Pb3Sc4O9 (R3)

This crystal was derived from Sr3Sc4O9 (R3) by replacing Sr by Pb.

How was it computed?
VASP relaxed the cell in PBEsol, with PBE PAW potentials (O, Sc_sv, Pb_d), a 520 eV cutoff, Gaussian smearing of 0.02 eV. That geometry also served for the hybrid HSE06 (VASP). A copy was also relaxed with the machine-learned potential SevenNet-0+D3(BJ).

Computing times, on virtual CPUs of a shared Intel Xeon server
Method | k-points | One run
PBEsol (VASP) | 6×6×6 | 2.3 min on 6 CPUs
r2SCAN (VASP) | 6×6×6 | 3.5 min on 12 CPUs
DD-r2SCANH (VASP) | 3×3×3 | 9.8 min on 16 CPUs
HSE06 (VASP) | 3×3×3 | 11 min on 16 CPUs
HSE06+BSE (VASP) | 5×5×5 | 29 min on 16 CPUs
SevenNet-0+D3(BJ) | n/a | under 1 s on 1 CPU
One run is the wall time to compute the 16-atom cell from scratch, at fixed geometry with those k-points, plus any analysis of its bands, orbitals and charges, which differs between methods. One run of DD-r2SCANH (VASP) leaves out the run for its permittivity. Semilocal runs correct the energies, forces and stresses of HSE06 (VASP) for a coarse k-mesh, and a single run's time leaves them out. The time of a method with +BSE in its name includes its semilocal bands and screening, but not the run whose gap it borrows.

A machine-learned potential finds that this structure, once disturbed, distorts and gains at least 19 meV per atom. Spin-orbit coupling is left out of the properties listed below, though the crystal holds Pb. The HSE06 k-mesh is coarse, which can put its gap about 0.05 eV off.

Where are the atoms?
data_Pb3Sc4O9
_symmetry_space_group_name_H-M 'R3'
_symmetry_Int_Tables_number 146
_cell_length_a 5.701
_cell_length_b 5.701
_cell_length_c 23.461
_cell_angle_alpha 90
_cell_angle_beta 90
_cell_angle_gamma 120
loop_
_atom_site_label
_atom_site_fract_x
_atom_site_fract_y
_atom_site_fract_z
O1 0.0158 0.564 0.0306
O2 0.3298 0.1103 0.2516
O3 0.5342 0.0072 0.1445
Sc1 0 0 0.305
Sc2 0 0 0.4281
Sc3 0 0 0.7408
Sc4 0 0 0.8665
Pb1 0 0 0.0012
Pb2 0 0 0.1697
Pb3 0 0 0.5703

What is known of its stability?
At 0 K, SevenNet-0+D3(BJ) finds it unstable, with imaginary vibration at the zone centre (down to 41i cm⁻¹).

What does the calculation predict?
Property | PBEsol | HSE06 | SevenNet-0+D3(BJ)
Band gap (eV) | 2.19 | 3.21 | n/a
Formation energy (eV/atom) | −2.622 | n/a | −2.660
Volume per atom (Å³) | 13.76 | n/a | 13.87
Harmonic-mean electron mass (m_e) | 0.467 | 0.435 | n/a

In PBEsol the gap is indirect; the valence edge is mainly O p. HLE16 in the program VASP disagrees on the harmonic-mean electron mass, giving 0.700 m_e. Excitons were added by the Bethe-Salpeter equation (HSE06+BSE, in VASP), on r2SCAN bands moved rigidly to the gap of HSE06. The equation's k-mesh and limited bands can put its refractive index 5% off, or 10% near the absorption edge. HSE06's gap is often 1 to 3 eV too narrow in a wide-gap crystal, and about 1 eV in a thin film, which puts the excitons too low by as much, and an index up to 15% too high. In HSE06+BSE, the mean refractive index at 589 nm is 2.59.